Computed properties of AgBGe4N4 (P-43m)

This crystal was modelled from AgBC4N4 (P-43m) by replacing C by Ge.

How was it computed?
The geometry is from PBEsol (VASP, 520 eV cutoff) under symmetry constraints. Values from the hybrid HSE06 (VASP) and the machine-learned potential PET-OMAD-S follow a separate relaxation.

Computing times, on virtual CPUs of a shared Intel Xeon server
Method | k-points | One run
PBEsol (VASP) | 4×4×4 | 1.8 min on 1 CPU
r2SCAN (VASP) | 4×4×4 | 3.2 min on 2 CPUs
rMGGAC (VASP) | 4×4×4 | 59 min on 1 CPU
DD-RSH-CAM (VASP) | 2×2×2 | 5.4 min on 2 CPUs
HSE06 (VASP) | 3×3×3 | 7.4 min on 16 CPUs
PET-OMAD-S | n/a | under 1 s on 1 CPU
One run is the wall time to compute the 10-atom cell from scratch, at fixed geometry with those k-points, plus any analysis of its bands, orbitals and charges, which differs between methods. One run of DD-RSH-CAM (VASP) leaves out the run for its permittivity. Semilocal runs correct the energies, forces and stresses of HSE06 (VASP) for a coarse k-mesh, and a single run's time leaves them out.

A machine-learned potential finds that this structure, once disturbed, distorts and gains at least 416 meV per atom. The HSE06 k-mesh is coarse, which can put its gap about 0.05 eV off.

Where are the atoms?
The crystal is cubic (P-43m). Its primitive cell in fractional coordinates:
a, b, c = 6.677, 6.677, 6.677 Å; α, β, γ = 90°, 90°, 90°
B 0.5 0.5 0.5
Ge 0.3236 0.3236 0.3236
Ge 0.3236 0.6764 0.6764
Ge 0.6764 0.6764 0.3236
Ge 0.6764 0.3236 0.6764
N 0.1821 0.1821 0.1821
N 0.1821 0.8179 0.8179
N 0.8179 0.8179 0.1821
N 0.8179 0.1821 0.8179
Ag 0 0 0

What is known of its stability?
At 0 K, PBEsol finds it unstable against strain. In PBEsol it is unstable against its elements.

What does the calculation predict?
Property | PBEsol | HSE06 | PET-OMAD-S
Band gap (eV) | 1.12 | 2.17 | n/a
Formation energy (eV/atom) | 1.403 | 1.539 | 1.412
Volume per atom (Å³) | 29.77 | 31.00 | 29.96
Harmonic-mean electron mass (m_e) | 0.553 | 0.557 | n/a
Harmonic-mean hole mass (m_e) | 0.94 | 1.13 | n/a
Long-wavelength refractive index | 2.51 | n/a | n/a

In PBEsol the gap is indirect; the valence edge is mainly Ag d and N p. In GPAW, PBEsol gives a formation energy of 1.517 eV/atom. Local-orbital BLYP in the program SIESTA disagrees on the harmonic-mean electron mass, giving 0.707 m_e.